DyCr4Al8 (I4/mmm)

The starting structure is Materials Project mp-985207.

Method
VASP relaxed the atoms and the lattice in PBE, with PBE PAW potentials (Al, Cr_pv, Dy_3), a 520 eV cutoff, Gaussian smearing of 0.1 eV and 5×3×3 k-points along the computed cell's own vectors. The spins are collinear and spin–orbit coupling is left out, so no moment has an orbital part. An atom's moment is the part within a sphere round it, so the atoms' moments needn't add up to the cell's. In a test, such moments on V to Ni lay typically 0.2 to 0.4 μB from measured ordered moments. In a test, a search of spin orders like the one below ended with antiparallel spins for three in four known antiferromagnets, and with parallel ones for seven in eight ferromagnets.

Computing times, on virtual CPUs of a shared Intel Xeon server
Method | k-points | Work | Runs | Total CPU time
PBE (VASP) | 5×3×3 | 1 cell of 26 atoms, relaxed | 9 | 5.2 h
A total includes any relaxation, mostly from another method's geometry, and further runs for band edges, spin states, other properties or references, whose cells and meshes can differ.

The 4f electrons of Dy are frozen in the core, as in Dy³⁺, so no computed moment includes theirs. By Hund's rules the free ion has 10 μB, from spin and orbit together, and a crystal's field can lower that. The PBE formation energy is against the pure elements, each relaxed by the same method, and has no fitted corrections. In a test on known compounds, such values lay typically 0.05 eV per atom from measured enthalpies, and over 0.18 in one case of ten. It doesn't show whether the crystal is stable against other compounds.

Structure
The crystal is tetragonal (I4/mmm). Its 26-atom cell in extended XYZ format, in Å:
26
Lattice="0 0 -5.0517 8.9279 0 0 0 -8.9279 0" pbc="T T T"
Al 4.464 -6.445 0
Al 1.981 0 -2.526
Al 0 -3.018 0
Al 3.018 0 0
Al 5.91 0 0
Al 0 -5.91 0
Al 0 -6.947 -2.526
Al 2.483 -4.464 0
Al 0 -1.981 -2.526
Al 6.445 -4.464 0
Al 4.464 -7.482 -2.526
Al 7.482 -4.464 -2.526
Al 1.446 -4.464 -2.526
Al 4.464 -1.446 -2.526
Al 4.464 -2.483 0
Al 6.947 0 -2.526
Cr 2.232 -6.696 -1.263
Cr 2.232 -6.696 -3.789
Cr 6.696 -6.696 -3.789
Cr 2.232 -2.232 -3.789
Cr 6.696 -2.232 -3.789
Cr 6.696 -2.232 -1.263
Cr 2.232 -2.232 -1.263
Cr 6.696 -6.696 -1.263
Dy 0 0 0
Dy 4.464 -4.464 -2.526

Spin moments in μB, without the 4f electrons of Dy, in the same order of atoms:
PBE: 0.00 0.00 0.00 0.00 0.00 0.00 0.00 0.00 0.00 0.00 0.00 0.00 0.00 0.00 0.00 0.00 0.92 −0.92 0.92 0.92 −0.92 0.92 −0.92 −0.92 0.00 0.00

Results
Net spin moment of the 26-atom cell, without the 4f electrons of Dy: PBE gives 0.00 μB
Formation energy: PBE gives −0.213 eV/atom
Volume: PBE gives 15.49 Å³ per atom

In PBE the state given has antiparallel spins that cancel, and no gap or one of under 0.1 eV. Its spins started with sizes of 3 μB on Cr. The cell was doubled to hold this order. The crystal was first relaxed from a start with parallel spins, and two other patterns of signs were then tried at that geometry. The lower lay 8 meV per atom of Cr below the first state, so it was relaxed in its turn and is the one given. The first had parallel spins, with a net moment of 4.40 μB for this cell. So small a difference leaves the true order open. The relaxation kept the symmetry of the atoms and their starting spins. Any distortions of under 0.02 Å were then averaged out.